Trigonal NbPt3S8 from first principles

This crystal was derived from SnS2 (P-3m1) by replacing 25% of the Sn by Nb in an ordered pattern, then replacing Sn by Pt.

How was it computed?
Structure relaxed by r2SCAN+rVV10 in our DFT code. Also run on that structure: the hybrid HISS+SOC (our DFT code). Relaxed separately: rVV10 (our DFT code).

Computing times, on virtual CPUs of a shared AMD EPYC server
Method | k-points | One run
r2SCAN+rVV10 (our DFT code) | 5×5×5 | 42 s on 1 CPU
r2SCAN+rVV10 (VASP) | 5×5×5 | not given
rVV10 (our DFT code) | 5×5×5 | 32 s on 1 CPU
r2SCAN+SOC (our DFT code) | 5×5×5 | 99 s on 2 CPUs
HSE06 (our DFT code) | 5×5×5 | 69 s on 4 CPUs
HISS+SOC (our DFT code) | 5×5×5 | 3.7 min on 16 CPUs
One run is the wall time to compute the 12-atom cell from scratch, at fixed geometry with those k-points, plus any analysis of its bands, orbitals and charges, which differs between methods.

A machine-learned potential finds that this structure, once disturbed, distorts and gains at least 39 meV per atom. The formation energy's elemental references include the S8 molecule. HISS+SOC tends to make a metal's bands too wide and its moments too large, so a GGA is often nearer to measurement. HISS is a doubly range-separated hybrid on PBE, with exact exchange only at middle range. The density of states is a broadened average over interpolated bands, and can be 20% or more from the value at the Fermi level itself.

What does the calculation predict?
Method | Formation energy (eV/atom) | Volume per atom (Å³) | Bulk modulus (GPa) | Density of states within 0.4 eV of E_F (states/eV per atom)
r2SCAN+rVV10 | −0.600 | 19.62 | n/a | 0.31
rVV10 | −0.544 | 19.99 | 47 | 0.35
HISS+SOC | n/a | n/a | n/a | 0.22

It has no band gap in r2SCAN+rVV10. It has none in HSE06 or HISS+SOC either. Local-orbital LDA in the program SIESTA disagrees on the volume per atom, giving 17.65 Å³. BEEF-vdW in the program VASP disagrees on the volume per atom, giving 21.94 Å³.

What is known of its stability?
At 0 K, r2SCAN+rVV10 finds it unstable, with imaginary vibration at the zone centre (down to 117i cm⁻¹).

Where are the atoms?
The crystal is trigonal (P-3m1). Its primitive cell in POSCAR format:
NbPt3S8
1.0
0 0 5.4671
7.0515 0 0
3.5258 6.1068 0
S Nb Pt
8 1 3
Direct
0.2435 0.8286 0.3427
0.2435 0.8286 0.8286
0.2268 0.3333 0.3333
0.2435 0.3427 0.8286
0.7565 0.1714 0.1714
0.7565 0.1714 0.6573
0.7565 0.6573 0.1714
0.7732 0.6667 0.6667
0 0 0
0 0 0.5
0 0.5 0
0 0.5 0.5